Relaxed structures from a DFT study of interstitial P in HfO2 (P21/c)

They can include metastable forms and reference structures, such as a clean host or a free molecule. Learned potentials proposed many of the starting structures, and made any amorphous part.

A periodic cell (Hf24O48P, charge -3), relaxed in r2SCAN:
73
Lattice="5.9776 -5.1817 -5.2301 5.9776 5.1817 -5.2301 3.3847 0 10.4407" pbc="T T T"
O 8.478 0.925 -7.091
Hf 10.216 -0.163 -6.719
Hf 7.348 -2.845 -6.354
Hf 7.257 2.386 -6.294
O 9.152 -1.925 -6.234
O 11.175 1.361 -5.525
O 11.501 -1.31 -5.173
O 6.167 4.009 -5.175
O 6.251 -1.299 -5.109
O 8.095 -3.571 -4.556
P 9.169 0.15 -4.376
O 7.637 2.139 -4.279
Hf 9.71 -2.33 -4.168
Hf 9.711 2.713 -4.193
Hf 11.979 0.247 -3.785
Hf 6.849 0.162 -3.67
O 8.182 -1.68 -2.851
O 5.374 -3.849 -2.824
O 5.245 1.353 -2.691
O 10.586 1.484 -2.639
O 5.695 -1.303 -2.482
O 10.975 -1.329 -2.496
O 5.829 3.864 -2.53
O 7.684 -4.318 -1.85
O 2.463 0.755 -1.815
O 7.609 0.841 -1.834
O 12.787 0.895 -1.84
Hf 9.326 -0.24 -1.673
Hf 14.442 -0.205 -1.575
Hf 4.212 -0.231 -1.486
Hf 6.69 -2.688 -1.194
Hf 6.426 2.376 -1.116
O 8.211 3.412 -0.861
O 3.047 -1.795 -0.834
O 8.155 -1.469 -0.509
O 4.89 1.239 -0.108
O 10.008 1.232 -0.124
O 10.555 -1.29 0.124
O 5.343 -1.248 0.13
O 7.327 -3.48 0.777
O 7.213 1.677 0.777
O 12.323 1.714 0.785
Hf 8.945 -2.331 1.137
Hf 8.896 2.78 1.053
Hf 0.926 0.201 1.491
Hf 5.991 0.202 1.525
Hf 11.14 0.219 1.491
O 2.696 -0.828 1.781
O 12.876 -0.832 1.769
O 7.734 4.302 1.763
O 7.699 -0.91 1.915
O 9.599 -3.857 2.48
O 9.533 1.316 2.479
O 4.473 1.362 2.489
O 10.072 -1.318 2.733
O 10.034 3.821 2.698
O 4.981 -1.268 2.769
O 6.772 0.887 3.427
Hf 3.394 -0.226 3.672
Hf 8.472 -0.222 3.709
Hf 5.603 -2.788 4.146
Hf 5.592 2.388 4.129
O 7.313 -1.708 4.444
O 7.317 3.45 4.399
O 9.116 -3.897 5.047
O 9.055 1.222 5.096
O 4.038 1.254 5.089
O 4.504 -1.269 5.344
O 6.335 1.735 6.055
Hf 8.063 -2.391 6.304
Hf 8.072 2.825 6.319
Hf 5.17 0.202 6.723
O 6.858 -0.885 7.002

A periodic cell (Hf24O48P, charge -1), relaxed in r2SCAN:
73
Lattice="5.9776 -5.1817 -5.2301 5.9776 5.1817 -5.2301 3.3847 0 10.4407" pbc="T T T"
O 8.453 0.863 -7.031
Hf 10.153 -0.278 -6.737
Hf 7.32 -2.862 -6.365
O 9.159 -2.015 -6.276
Hf 7.299 2.407 -6.304
O 10.834 1.269 -5.351
O 11.516 -1.356 -5.2
O 6.175 3.99 -5.164
O 6.257 -1.275 -5.134
O 8.094 -3.575 -4.546
Hf 9.857 -2.516 -4.274
O 7.799 2.104 -4.316
P 9.17 -0.121 -4.248
Hf 9.727 2.865 -4.103
Hf 6.807 0.227 -3.722
Hf 11.911 0.183 -3.698
O 8.368 -1.363 -3.286
O 5.311 -3.849 -2.728
O 5.278 1.347 -2.733
O 10.538 1.532 -2.636
O 10.945 -1.359 -2.482
O 5.762 -1.331 -2.498
O 5.816 3.849 -2.55
O 7.634 0.802 -1.86
O 7.63 -4.285 -1.834
O 2.455 0.746 -1.829
O 12.733 0.85 -1.803
Hf 9.358 -0.225 -1.565
Hf 14.429 -0.217 -1.57
Hf 4.213 -0.244 -1.546
Hf 6.484 2.369 -1.153
Hf 6.447 -2.815 -1.076
O 8.224 3.416 -0.881
O 3.078 -1.765 -0.835
O 8.14 -1.693 -0.756
O 4.932 1.184 -0.148
O 9.994 1.227 -0.121
O 5.35 -1.284 0.132
O 10.482 -1.274 0.099
O 7.184 -3.499 0.788
O 7.22 1.682 0.754
O 12.3 1.735 0.809
Hf 8.898 -2.388 1.065
Hf 8.896 2.793 1.064
Hf 0.881 0.225 1.506
Hf 6.045 0.187 1.517
Hf 11.117 0.216 1.501
O 7.737 -0.902 1.817
O 2.669 -0.762 1.787
O 12.851 -0.841 1.759
O 7.709 4.288 1.78
O 9.554 -3.864 2.467
O 4.487 1.338 2.47
O 9.539 1.322 2.473
O 10.061 -1.349 2.701
O 4.952 -1.244 2.747
O 10.035 3.828 2.693
O 6.787 0.868 3.404
Hf 3.367 -0.191 3.687
Hf 8.504 -0.226 3.682
Hf 5.599 2.363 4.128
Hf 5.599 -2.772 4.152
O 7.33 -1.723 4.405
O 7.303 3.439 4.398
O 9.102 -3.905 5.085
O 9.1 1.238 5.088
O 4.016 1.253 5.088
O 4.5 -1.265 5.336
O 6.319 1.728 6.037
Hf 8.059 -2.394 6.296
Hf 8.046 2.829 6.294
Hf 5.157 0.194 6.724
O 6.883 -0.87 6.978

A periodic cell (Hf24O48P, charge +1), relaxed in r2SCAN:
73
Lattice="5.9776 -5.1817 -5.2301 5.9776 5.1817 -5.2301 3.3847 0 10.4407" pbc="T T T"
O 8.419 0.805 -6.988
Hf 10.148 -0.216 -6.711
Hf 7.253 -2.733 -6.333
Hf 7.294 2.358 -6.291
O 9.014 -1.714 -5.979
O 10.865 1.255 -5.313
O 6.252 -1.28 -5.104
O 11.388 -1.211 -5.107
O 6.072 3.826 -5.061
O 8.191 -3.508 -4.382
O 8.057 1.763 -4.372
Hf 9.855 2.714 -4.169
Hf 9.898 -2.299 -4.125
Hf 6.91 0.203 -3.702
Hf 12.05 0.225 -3.683
Hf 6.607 -5.041 -3.635
O 8.639 -0.868 -3.424
O 5.203 -3.819 -2.681
O 5.351 1.319 -2.733
O 10.452 1.321 -2.724
O 5.853 -1.346 -2.512
O 10.947 -1.323 -2.498
O 5.746 3.831 -2.458
O 2.58 1.018 -1.858
O 7.572 -4.345 -1.84
O 7.646 0.852 -1.8
O 12.754 0.884 -1.791
Hf 4.322 -0.173 -1.529
Hf 9.357 -0.217 -1.517
Hf 14.443 -0.232 -1.496
Hf 6.465 -2.803 -1.093
Hf 6.52 2.384 -1.096
O 3.121 -1.885 -0.877
O 8.192 -1.744 -0.825
O 8.22 3.48 -0.842
O 5.018 1.346 -0.127
O 10.002 1.266 -0.123
O 5.41 -1.254 0.107
O 10.478 -1.254 0.117
P 2.565 0.105 0.196
O 7.198 -3.448 0.803
O 7.249 1.745 0.813
O 12.285 1.748 0.823
Hf 8.909 -2.368 1.081
Hf 8.943 2.816 1.092
Hf 6.047 0.232 1.504
Hf 11.129 0.225 1.518
O 2.624 -0.791 1.724
O 7.741 -0.862 1.793
O 12.84 -0.871 1.812
O 7.78 4.328 1.817
O 9.563 -3.835 2.523
O 4.447 1.343 2.48
O 9.558 1.354 2.494
O 4.89 -1.331 2.711
O 10.035 -1.324 2.718
O 10.077 3.871 2.777
O 6.748 0.865 3.403
Hf 3.379 -0.167 3.719
Hf 8.461 -0.202 3.693
Hf 5.584 -2.793 4.144
Hf 5.574 2.371 4.128
O 7.301 -1.705 4.428
O 7.253 3.449 4.407
O 9.106 -3.906 5.148
O 9.122 1.209 5.117
O 3.979 1.256 5.113
O 4.527 -1.237 5.35
O 6.286 1.69 5.991
Hf 8.017 -2.344 6.326
Hf 7.974 2.746 6.324
Hf 5.138 0.212 6.769
O 6.882 -0.831 7.054

A periodic cell (Hf24O48P, charge +3), relaxed in r2SCAN:
73
Lattice="5.9776 -5.1817 -5.2301 5.9776 5.1817 -5.2301 3.3847 0 10.4407" pbc="T T T"
O 8.483 0.887 -7.011
Hf 10.208 -0.223 -6.738
Hf 7.321 -2.802 -6.3
O 9.108 -1.87 -6.094
O 10.94 1.399 -5.409
O 11.421 -1.271 -5.112
O 6.234 -1.242 -5.078
O 6.244 3.912 -5.13
O 8.051 -3.442 -4.378
P 9.232 0.314 -4.386
O 8.155 1.518 -4.445
Hf 9.852 -2.552 -4.195
Hf 4.682 -2.408 -4.094
Hf 12.148 0.183 -3.774
Hf 6.555 0.205 -3.605
O 8.491 -0.814 -3.511
O 10.12 1.024 -3.155
O 5.349 -3.858 -2.732
O 5.192 1.371 -2.689
O 10.767 -1.405 -2.511
O 5.773 -1.327 -2.475
O 5.825 3.842 -2.515
O 7.587 0.858 -1.866
O 12.593 0.868 -1.874
O 7.662 -4.328 -1.816
O 2.447 0.818 -1.768
Hf 4.157 -0.194 -1.503
Hf 14.455 -0.203 -1.523
Hf 9.339 -0.243 -1.422
Hf 6.511 -2.824 -1.126
Hf 6.48 2.401 -1.099
O 3.016 -1.71 -0.759
O 8.17 -1.694 -0.803
O 8.194 3.459 -0.808
O 10.028 1.275 -0.203
O 4.912 1.267 -0.105
O 5.398 -1.177 0.107
O 10.483 -1.247 0.133
O 7.251 -3.477 0.767
O 7.248 1.7 0.774
O 12.312 1.743 0.853
Hf 3.913 -2.178 1.038
Hf 8.957 -2.392 1.103
Hf 8.95 2.8 1.055
Hf 0.894 0.2 1.529
Hf 6.131 0.228 1.53
Hf 11.148 0.2 1.538
O 2.63 -0.884 1.801
O 7.774 -0.905 1.842
O 12.86 -0.831 1.813
O 7.77 4.282 1.815
O 9.541 -3.85 2.499
O 4.502 1.226 2.478
O 9.571 1.333 2.475
O 4.946 -1.493 2.724
O 10.087 -1.329 2.747
O 10.04 3.848 2.712
O 6.804 0.873 3.426
Hf 3.386 -0.225 3.702
Hf 8.521 -0.21 3.705
Hf 5.587 2.361 4.129
Hf 10.653 2.407 4.057
Hf 5.693 -2.732 4.25
O 7.274 3.505 4.42
O 7.362 -1.715 4.455
O 9.11 -3.931 5.111
O 4.023 1.261 5.094
O 9.15 1.293 5.141
O 4.535 -1.243 5.343
O 6.312 1.747 6.036
Hf 8.003 2.859 6.299
Hf 5.162 0.231 6.748
O 6.897 -0.848 7.035

A periodic cell (Hf24O48P, charge +5), relaxed in r2SCAN:
73
Lattice="5.9776 -5.1817 -5.2301 5.9776 5.1817 -5.2301 3.3847 0 10.4407" pbc="T T T"
O 8.454 0.945 -6.993
Hf 10.094 -0.231 -6.71
Hf 7.229 2.405 -6.319
O 8.984 -1.779 -5.994
O 10.855 1.22 -5.309
O 6.234 -1.234 -5.166
O 11.33 -1.348 -5.136
O 6.217 3.975 -5.101
O 8.072 -3.674 -4.483
O 8.111 1.847 -4.439
Hf 9.844 -2.291 -4.076
Hf 9.924 2.692 -4.149
Hf 6.999 0.261 -3.788
Hf 12.04 0.184 -3.692
Hf 6.547 -4.975 -3.581
O 8.648 -0.855 -3.471
O 5.187 -3.821 -2.667
O 5.98 -1.435 -2.651
O 5.336 1.324 -2.703
O 10.448 1.319 -2.716
O 10.935 -1.318 -2.499
O 5.742 3.852 -2.496
O 7.592 -4.4 -1.87
O 7.611 0.825 -1.853
Hf 4.604 -0.334 -1.811
O 12.759 0.88 -1.836
Hf 9.356 -0.219 -1.506
Hf 14.439 -0.213 -1.542
O 2.431 0.739 -1.44
Hf 6.597 2.456 -1.164
Hf 6.53 -2.86 -1.062
O 8.246 3.442 -0.969
O 8.232 -1.783 -0.846
O 3.05 -1.314 -0.662
O 9.95 1.257 -0.117
O 5.48 -1.347 0.018
O 4.366 0.857 0.035
O 10.497 -1.252 0.112
P 2.864 0.217 0.057
O 7.018 1.721 0.697
O 7.242 -3.511 0.784
O 12.269 1.727 0.766
Hf 8.93 -2.377 1.074
Hf 8.893 2.772 1.063
O 2.7 -0.605 1.464
Hf 11.106 0.235 1.508
Hf 6.048 0.149 1.575
O 7.733 -0.877 1.796
O 12.825 -0.846 1.827
O 7.75 4.273 1.789
O 9.645 -3.84 2.509
O 4.436 1.378 2.527
O 9.512 1.365 2.491
O 4.846 -1.325 2.673
O 10.025 -1.288 2.694
O 10.057 3.849 2.715
O 6.732 0.868 3.408
Hf 8.453 -0.178 3.687
Hf 3.414 -0.106 3.706
Hf 5.566 -2.82 4.128
Hf 10.578 -2.67 4.088
Hf 5.584 2.4 4.158
O 7.265 -1.693 4.4
O 7.31 3.445 4.435
O 9.091 -3.885 5.135
O 4.028 1.24 5.126
O 9.157 1.294 5.108
O 4.47 -1.253 5.337
O 6.307 1.685 6.119
Hf 8.001 -2.403 6.217
Hf 7.972 2.801 6.302
Hf 5.099 0.144 6.729
O 6.874 -0.899 7.083

A periodic cell (Hf24O48P, charge -2, atomic moments summing to 0.7 μB), relaxed in r2SCAN:
73
Lattice="5.9776 -5.1817 -5.2301 5.9776 5.1817 -5.2301 3.3847 0 10.4407" pbc="T T T"
O 8.476 0.904 -7.056
Hf 10.186 -0.216 -6.721
Hf 7.339 -2.846 -6.352
O 9.162 -1.959 -6.251
Hf 7.283 2.401 -6.292
O 11.036 1.315 -5.429
O 11.498 -1.325 -5.174
O 6.182 4.002 -5.162
O 6.244 -1.289 -5.118
O 8.107 -3.577 -4.558
P 9.118 0.048 -4.313
O 7.738 2.128 -4.293
Hf 9.796 -2.412 -4.207
Hf 9.726 2.801 -4.137
Hf 6.808 0.183 -3.679
Hf 11.965 0.216 -3.735
O 8.283 -1.531 -3.063
O 5.352 -3.835 -2.766
O 5.254 1.369 -2.699
O 10.568 1.502 -2.644
O 5.729 -1.311 -2.477
O 10.98 -1.333 -2.497
O 5.829 3.869 -2.532
O 7.669 -4.284 -1.841
O 2.462 0.758 -1.82
O 7.607 0.826 -1.825
O 12.766 0.873 -1.813
Hf 9.332 -0.228 -1.65
Hf 14.446 -0.205 -1.567
Hf 4.214 -0.225 -1.507
Hf 6.552 -2.76 -1.118
Hf 6.455 2.381 -1.126
O 8.218 3.426 -0.866
O 3.073 -1.776 -0.829
O 8.161 -1.603 -0.643
O 4.914 1.218 -0.117
O 10.001 1.239 -0.122
O 5.353 -1.26 0.137
O 10.531 -1.272 0.11
O 7.264 -3.481 0.798
O 7.215 1.698 0.78
O 12.311 1.732 0.802
Hf 8.931 -2.35 1.1
Hf 8.906 2.79 1.06
Hf 0.911 0.224 1.502
Hf 6.024 0.203 1.527
Hf 11.128 0.223 1.496
O 2.69 -0.787 1.789
O 12.871 -0.822 1.767
O 7.738 4.307 1.773
O 7.73 -0.888 1.858
O 9.582 -3.851 2.481
O 9.541 1.326 2.485
O 4.486 1.358 2.486
O 10.073 -1.324 2.72
O 10.045 3.83 2.7
O 4.965 -1.261 2.755
O 6.778 0.877 3.426
Hf 3.388 -0.201 3.686
Hf 8.489 -0.218 3.701
Hf 5.599 2.389 4.133
Hf 5.603 -2.78 4.151
O 7.322 -1.715 4.421
O 7.323 3.446 4.399
O 9.114 -3.9 5.076
O 9.085 1.232 5.104
O 4.033 1.26 5.095
O 4.51 -1.259 5.34
O 6.33 1.745 6.052
Hf 8.058 -2.389 6.302
Hf 8.061 2.836 6.313
Hf 5.168 0.206 6.726
O 6.88 -0.865 6.992

A periodic cell (Hf24O48P, atomic moments summing to 0.7 μB), relaxed in r2SCAN:
73
Lattice="5.9776 -5.1817 -5.2301 5.9776 5.1817 -5.2301 3.3847 0 10.4407" pbc="T T T"
O 8.492 0.877 -7.02
Hf 10.228 -0.256 -6.785
Hf 7.32 -2.849 -6.347
Hf 7.301 2.407 -6.297
O 9.138 -1.932 -6.198
O 10.87 1.285 -5.382
O 11.52 -1.348 -5.202
O 6.182 3.984 -5.168
O 6.222 -1.274 -5.121
O 8.101 -3.527 -4.508
P 9.047 -0.124 -4.383
O 7.826 2.096 -4.296
Hf 9.893 -2.523 -4.245
Hf 9.732 2.874 -4.118
Hf 6.734 0.222 -3.698
Hf 11.94 0.18 -3.734
O 8.394 -1.266 -3.306
O 5.32 -3.857 -2.745
O 5.262 1.362 -2.72
O 10.423 1.397 -2.697
O 5.836 3.847 -2.558
O 5.756 -1.333 -2.497
O 10.883 -1.342 -2.507
O 7.64 0.788 -1.864
O 7.63 -4.299 -1.824
O 2.47 0.789 -1.826
O 12.708 0.849 -1.835
Hf 14.433 -0.211 -1.572
Hf 4.207 -0.236 -1.535
Hf 9.363 -0.242 -1.458
Hf 6.505 2.362 -1.15
Hf 6.451 -2.811 -1.088
O 8.233 3.408 -0.878
O 3.069 -1.746 -0.827
O 8.154 -1.709 -0.761
O 4.932 1.2 -0.139
O 9.994 1.224 -0.11
O 5.362 -1.271 0.121
O 10.482 -1.271 0.118
O 7.185 -3.492 0.795
O 7.229 1.674 0.755
O 12.292 1.72 0.793
Hf 8.905 -2.406 1.084
Hf 8.907 2.797 1.073
Hf 0.905 0.227 1.497
Hf 6.06 0.177 1.515
Hf 11.126 0.214 1.533
O 7.751 -0.902 1.815
O 12.859 -0.848 1.772
O 2.689 -0.745 1.779
O 7.712 4.286 1.776
O 9.551 -3.868 2.472
O 4.502 1.319 2.479
O 9.553 1.323 2.49
O 10.066 -1.35 2.719
O 4.948 -1.317 2.73
O 10.035 3.836 2.699
O 6.783 0.859 3.408
Hf 3.372 -0.201 3.689
Hf 8.494 -0.235 3.691
Hf 5.584 -2.805 4.129
Hf 5.602 2.357 4.126
O 7.306 -1.742 4.396
O 7.291 3.454 4.392
O 9.114 -3.908 5.082
O 9.096 1.244 5.097
O 4.018 1.253 5.09
O 4.506 -1.269 5.334
O 6.321 1.73 6.023
Hf 8.035 -2.402 6.288
Hf 8.048 2.831 6.28
Hf 5.159 0.197 6.725
O 6.881 -0.866 6.987

A periodic cell (Hf24O48P, charge +2, atomic moments summing to 0.7 μB), relaxed in r2SCAN:
73
Lattice="5.9776 -5.1817 -5.2301 5.9776 5.1817 -5.2301 3.3847 0 10.4407" pbc="T T T"
O 8.413 0.802 -6.984
Hf 10.117 -0.231 -6.697
Hf 7.293 2.359 -6.302
O 9.004 -1.739 -5.965
O 10.861 1.252 -5.317
O 6.252 -1.277 -5.113
O 11.379 -1.214 -5.101
O 6.144 3.885 -5.06
O 8.177 -3.603 -4.403
O 8.058 1.752 -4.372
Hf 9.86 2.668 -4.179
Hf 9.917 -2.287 -4.115
Hf 6.908 0.202 -3.701
Hf 12.063 0.22 -3.681
Hf 6.531 -5.007 -3.575
O 8.627 -0.896 -3.422
O 5.182 -3.815 -2.673
O 5.345 1.322 -2.733
O 10.457 1.304 -2.727
O 5.845 -1.35 -2.516
O 10.954 -1.331 -2.499
O 5.745 3.843 -2.454
O 7.567 -4.338 -1.856
O 7.646 0.846 -1.805
O 12.759 0.884 -1.791
O 2.535 0.965 -1.81
Hf 4.332 -0.187 -1.557
Hf 9.36 -0.219 -1.517
Hf 14.449 -0.226 -1.509
Hf 6.47 -2.791 -1.079
Hf 6.525 2.375 -1.093
O 3.101 -1.86 -0.866
O 8.214 3.49 -0.856
O 8.193 -1.743 -0.822
O 10.003 1.27 -0.129
O 5.014 1.352 -0.127
O 5.402 -1.258 0.1
O 10.483 -1.25 0.112
P 2.706 0.121 0.292
O 7.199 -3.449 0.797
O 7.251 1.743 0.805
O 12.285 1.75 0.814
Hf 8.91 -2.362 1.079
Hf 8.949 2.814 1.086
Hf 6.053 0.233 1.504
Hf 11.131 0.227 1.51
O 2.583 -0.774 1.669
O 7.734 -0.865 1.797
O 12.853 -0.862 1.814
O 7.784 4.325 1.815
O 9.552 -3.83 2.517
O 4.433 1.337 2.476
O 9.558 1.351 2.489
O 4.848 -1.335 2.698
O 10.035 -1.32 2.708
O 10.075 3.868 2.766
O 6.738 0.863 3.406
Hf 3.388 -0.16 3.739
Hf 8.459 -0.192 3.687
Hf 5.581 -2.793 4.135
Hf 10.626 -2.727 4.083
Hf 5.585 2.376 4.14
O 7.3 -1.703 4.419
O 7.287 3.442 4.414
O 9.123 1.23 5.114
O 3.99 1.257 5.115
O 9.137 -3.908 5.163
O 4.526 -1.231 5.344
O 6.29 1.714 6.021
Hf 7.999 -2.324 6.309
Hf 7.993 2.752 6.311
Hf 5.135 0.215 6.772
O 6.881 -0.82 7.044

A periodic cell (Hf24O48P, charge +4, atomic moments summing to 0.7 μB), relaxed in r2SCAN:
73
Lattice="5.9776 -5.1817 -5.2301 5.9776 5.1817 -5.2301 3.3847 0 10.4407" pbc="T T T"
O 8.47 0.953 -7.009
Hf 10.13 -0.216 -6.737
Hf 7.235 2.398 -6.304
O 9.002 -1.741 -6.017
O 10.851 1.234 -5.322
O 11.342 -1.334 -5.153
O 6.241 -1.247 -5.159
O 6.154 3.9 -5.099
O 8.096 -3.517 -4.421
O 8.102 1.833 -4.426
Hf 9.835 -2.297 -4.091
Hf 9.909 2.718 -4.143
Hf 6.983 0.246 -3.77
Hf 12.033 0.19 -3.703
Hf 6.634 -5.002 -3.647
O 8.655 -0.839 -3.471
O 5.23 -3.831 -2.702
O 5.333 1.324 -2.686
O 10.449 1.324 -2.721
O 5.953 -1.409 -2.628
O 10.937 -1.314 -2.505
O 5.761 3.854 -2.516
O 7.591 -4.412 -1.844
Hf 4.539 -0.315 -1.767
O 7.622 0.834 -1.847
O 12.758 0.877 -1.842
Hf 9.36 -0.22 -1.514
Hf 14.436 -0.223 -1.536
O 2.495 0.797 -1.528
Hf 6.596 2.464 -1.173
Hf 6.523 -2.859 -1.088
O 8.258 3.429 -0.954
O 8.229 -1.782 -0.856
O 3.017 -1.363 -0.659
O 9.958 1.257 -0.115
O 5.473 -1.34 0.021
O 10.491 -1.252 0.112
P 2.709 0.209 0.064
O 4.285 0.827 0.062
O 6.998 1.723 0.692
O 7.228 -3.498 0.782
O 12.289 1.715 0.764
Hf 8.921 -2.378 1.07
Hf 8.895 2.776 1.066
Hf 11.111 0.235 1.509
O 2.76 -0.625 1.577
Hf 6.027 0.149 1.568
O 7.732 -0.87 1.787
O 12.82 -0.856 1.818
O 7.748 4.276 1.782
O 9.632 -3.833 2.505
O 4.454 1.383 2.537
O 9.515 1.364 2.491
O 4.895 -1.336 2.693
O 10.028 -1.287 2.696
O 10.051 3.851 2.727
O 6.74 0.868 3.403
Hf 8.449 -0.187 3.685
Hf 3.413 -0.117 3.697
Hf 5.579 -2.822 4.132
Hf 10.608 -2.668 4.09
Hf 5.575 2.392 4.153
O 7.281 -1.704 4.403
O 7.283 3.448 4.427
O 9.115 -3.905 5.115
O 4.018 1.24 5.129
O 9.153 1.264 5.113
O 4.476 -1.257 5.351
O 6.308 1.67 6.093
Hf 8.028 -2.411 6.232
Hf 7.972 2.796 6.304
Hf 5.104 0.156 6.745
O 6.868 -0.918 7.082

A periodic cell (Hf24O48P, charge +3), relaxed in r2SCAN:
73
Lattice="5.9776 -5.1817 -5.2301 5.9776 5.1817 -5.2301 3.3847 0 10.4407" pbc="T T T"
O 8.595 1.044 -7.164
Hf 10.283 -0.271 -6.742
Hf 7.443 -2.805 -6.462
Hf 7.19 2.413 -6.258
O 9.039 -1.691 -6.067
O 10.842 1.268 -5.356
O 6.184 -1.306 -5.236
O 6.22 4.022 -5.162
O 11.34 -1.245 -5.13
O 8.012 -3.453 -4.515
O 8.019 1.733 -4.463
Hf 9.781 2.792 -4.17
Hf 9.751 -2.368 -4.144
Hf 6.838 0.222 -3.667
Hf 11.97 0.222 -3.727
O 8.523 -0.889 -3.451
Hf 3.791 -2.63 -2.892
O 10.379 1.343 -2.761
O 5.335 -3.933 -2.657
O 5.284 1.366 -2.732
O 10.875 -1.321 -2.548
O 5.811 3.842 -2.518
O 5.704 -1.337 -2.398
O 7.661 -4.29 -1.841
O 2.508 0.846 -1.832
O 12.679 0.838 -1.808
O 7.587 0.869 -1.846
Hf 9.31 -0.224 -1.573
Hf 14.409 -0.225 -1.643
Hf 4.288 -0.054 -1.5
Hf 11.45 2.343 -1.158
Hf 6.498 -2.792 -1.067
Hf 6.485 2.412 -1.093
O 3.114 -1.785 -1.003
O 8.171 -1.719 -0.827
O 8.189 3.475 -0.844
O 9.929 1.241 -0.165
O 4.885 1.33 -0.11
O 10.481 -1.259 0.044
O 5.311 -1.211 0.13
O 7.169 -3.427 0.82
O 7.195 1.748 0.799
O 12.142 1.773 0.774
Hf 8.907 -2.38 1.049
Hf 8.909 2.821 1.033
Hf 11.077 0.147 1.447
Hf 0.96 0.227 1.55
Hf 6.003 0.231 1.49
O 2.632 -0.864 1.744
O 7.757 -0.813 1.734
O 12.845 -0.831 1.775
O 7.73 4.336 1.752
O 9.57 -3.844 2.431
O 4.437 1.343 2.463
O 9.571 1.334 2.493
O 4.943 -1.349 2.7
O 10.074 -1.311 2.657
O 10.05 3.828 2.67
O 6.716 0.824 3.426
Hf 8.474 -0.093 3.545
Hf 3.395 -0.198 3.667
Hf 5.564 2.398 4.098
O 7.43 -1.865 4.232
O 7.332 3.423 4.35
O 9.06 -3.757 4.934
O 9.1 1.237 5.099
O 4.003 1.269 5.06
O 4.522 -1.254 5.282
P 8.364 -2.377 5.418
O 6.276 1.803 6.026
Hf 7.999 2.838 6.279
Hf 5.131 0.238 6.676
O 6.849 -0.748 6.976

A periodic cell (Hf24O48P, charge +2, atomic moments summing to 0.7 μB), relaxed in r2SCAN:
73
Lattice="5.9776 -5.1817 -5.2301 5.9776 5.1817 -5.2301 3.3847 0 10.4407" pbc="T T T"
O 8.409 0.864 -7.027
Hf 10.116 -0.196 -6.736
Hf 7.232 2.358 -6.316
O 8.969 -1.722 -6.035
O 10.827 1.258 -5.333
O 6.211 -1.259 -5.128
O 11.331 -1.233 -5.117
O 6.056 3.825 -5.08
O 8.167 -3.534 -4.499
O 8.047 1.727 -4.45
Hf 9.855 -2.307 -4.136
Hf 9.785 2.765 -4.144
Hf 6.908 0.228 -3.74
Hf 11.991 0.225 -3.695
O 8.597 -0.886 -3.445
O 5.209 -3.856 -2.706
O 5.313 1.303 -2.75
O 10.407 1.332 -2.733
O 5.864 -1.391 -2.55
O 10.902 -1.322 -2.503
O 5.708 3.819 -2.471
O 7.573 -4.332 -1.864
O 7.602 0.862 -1.829
O 12.718 0.885 -1.805
O 2.508 0.866 -1.657
Hf 4.457 -0.257 -1.605
Hf 9.318 -0.217 -1.526
Hf 14.393 -0.231 -1.504
Hf 6.45 -2.848 -1.089
Hf 6.469 2.382 -1.088
O 3.056 -1.736 -0.866
O 8.151 -1.739 -0.827
O 8.148 3.482 -0.799
P 2.382 0.207 -0.131
O 4.917 1.276 -0.148
O 9.957 1.265 -0.13
O 5.374 -1.266 0.081
O 10.439 -1.254 0.107
O 7.177 -3.471 0.793
O 7.17 1.741 0.808
O 12.253 1.75 0.8
Hf 8.872 -2.366 1.066
Hf 8.873 2.815 1.086
Hf 5.991 0.222 1.512
Hf 11.087 0.238 1.498
Hf 0.679 0.088 1.61
O 2.554 -0.937 1.837
O 7.69 -0.86 1.786
O 12.797 -0.856 1.794
O 7.731 4.328 1.827
O 9.594 -3.81 2.516
O 4.397 1.349 2.469
O 9.506 1.368 2.492
O 4.899 -1.324 2.705
O 9.982 -1.27 2.694
O 10.041 3.886 2.759
O 6.685 0.872 3.415
Hf 3.336 -0.209 3.683
Hf 8.387 -0.172 3.677
Hf 5.549 -2.799 4.126
Hf 10.548 -2.614 4.092
Hf 5.511 2.377 4.14
O 7.279 -1.719 4.412
O 7.214 3.443 4.415
O 9.108 -3.902 5.134
O 3.95 1.239 5.107
O 9.081 1.225 5.103
O 4.485 -1.252 5.336
O 6.229 1.701 6.067
Hf 7.985 -2.383 6.296
Hf 7.93 2.763 6.311
Hf 5.08 0.165 6.72
O 6.871 -0.827 7.047
